Relaxed structures: RbLi2F3

Films of RbLi2F3 with (100) faces were cut to different thicknesses. Each has the bulk's composition, and bare surfaces. Indices refer to the conventional cell of the ordered crystal (I4/mmm). The in-plane lattice was held at the bulk's, and all atoms relaxed.

RbLi2F3 (I4/mmm), relaxed in WC (SIESTA):
{"group": "I4/mmm", "cell": {"a": 3.865, "c": 9.931}, "sites": [["F", "2b", 0, 0, 0.5], ["F", "4d", 0, 0.5, 0.25], ["Li", "4e", 0, 0, 0.3082], ["Rb", "2a", 0, 0, 0]]}

The (100) surface of RbLi2F3 (I4/mmm), 3.8 Å film, relaxed in HSE06 (VASP):
12
Lattice="9.8869 0 0 0 3.8762 0 0 0 14.9247" pbc="T T F"
Rb 4.943 1.938 6.417
F 2.617 0 6.457
F 7.27 0 6.457
F 0 1.938 6.652
Li 1.791 1.938 6.651
Li 8.096 1.938 6.651
Li 3.152 0 8.274
F 4.943 0 8.273
Li 6.734 0 8.274
Rb 0 0 8.507
F 2.326 1.938 8.468
F 7.56 1.938 8.468

The (100) surface of RbLi2F3 (I4/mmm), 3.8 Å film, relaxed in PBEsol (Quantum ESPRESSO):
12
Lattice="9.8235 0 0 0 3.8494 0 0 0 14.9247" pbc="T T F"
F 2.605 0 6.461
F 7.219 0 6.461
Rb 4.912 1.925 6.454
F 0 1.925 6.647
Li 1.791 1.925 6.648
Li 8.033 1.925 6.648
Li 3.121 0 8.276
F 4.912 0 8.277
Li 6.703 0 8.276
Rb 0 0 8.471
F 2.307 1.925 8.464
F 7.517 1.925 8.464

The (100) surface of RbLi2F3 (I4/mmm), 3.8 Å film, relaxed in r2SCAN (VASP):
12
Lattice="9.7551 0 0 0 3.8505 0 0 0 14.9247" pbc="T T F"
Rb 4.878 1.925 6.428
F 2.574 0 6.467
F 7.181 0 6.467
F 0 1.925 6.634
Li 1.784 1.925 6.639
Li 7.971 1.925 6.639
Li 3.093 0 8.286
F 4.878 0 8.291
Li 6.662 0 8.286
Rb 0 0 8.497
F 2.303 1.925 8.458
F 7.452 1.925 8.458

The (100) surface of RbLi2F3 (I4/mmm), 3.8 Å film, relaxed in WC (SIESTA):
12
Lattice="9.9281 0 0 0 3.8644 0 0 0 14.9247" pbc="T T F"
F 2.65 0 6.447
F 7.278 0 6.447
Rb 4.964 1.932 6.45
F 0 1.932 6.648
Li 1.814 1.932 6.624
Li 8.115 1.932 6.624
Li 3.15 0 8.301
F 4.964 0 8.276
Li 6.778 0 8.301
Rb 0 0 8.475
F 2.314 1.932 8.478
F 7.614 1.932 8.478

The (100) surface of RbLi2F3 (I4/mmm), 5.8 Å film, relaxed in WC (SIESTA):
18
Lattice="9.9281 0 0 0 3.8644 0 0 0 16.8494" pbc="T T F"
F 2.702 0 6.468
F 7.226 0 6.468
F 0 1.932 6.546
Rb 4.964 1.932 6.465
Li 1.819 1.932 6.581
Li 8.109 1.932 6.581
Rb 0 0 8.425
Li 3.08 0 8.425
F 4.964 0 8.425
Li 6.848 0 8.425
F 2.465 1.932 8.425
F 7.463 1.932 8.425
F 0 1.932 10.303
Li 1.819 1.932 10.268
Li 8.109 1.932 10.268
F 2.702 0 10.381
F 7.226 0 10.381
Rb 4.964 1.932 10.385

The (100) surface of RbLi2F3 (I4/mmm), 7.7 Å film, relaxed in WC (SIESTA):
24
Lattice="9.9281 0 0 0 3.8644 0 0 0 18.774" pbc="T T F"
F 2.681 0 6.46
F 7.247 0 6.46
Rb 4.964 1.932 6.459
F 0 1.932 6.569
Li 1.821 1.932 6.592
Li 8.107 1.932 6.592
Rb 0 0 8.416
Li 3.072 0 8.393
F 4.964 0 8.376
Li 6.856 0 8.393
F 2.465 1.932 8.432
F 7.463 1.932 8.432
F 2.499 0 10.342
F 7.429 0 10.342
F 0 1.932 10.398
Li 1.892 1.932 10.381
Rb 4.964 1.932 10.358
Li 8.036 1.932 10.381
Li 3.143 0 12.182
F 4.964 0 12.205
Li 6.785 0 12.182
Rb 0 0 12.315
F 2.283 1.932 12.314
F 7.645 1.932 12.314
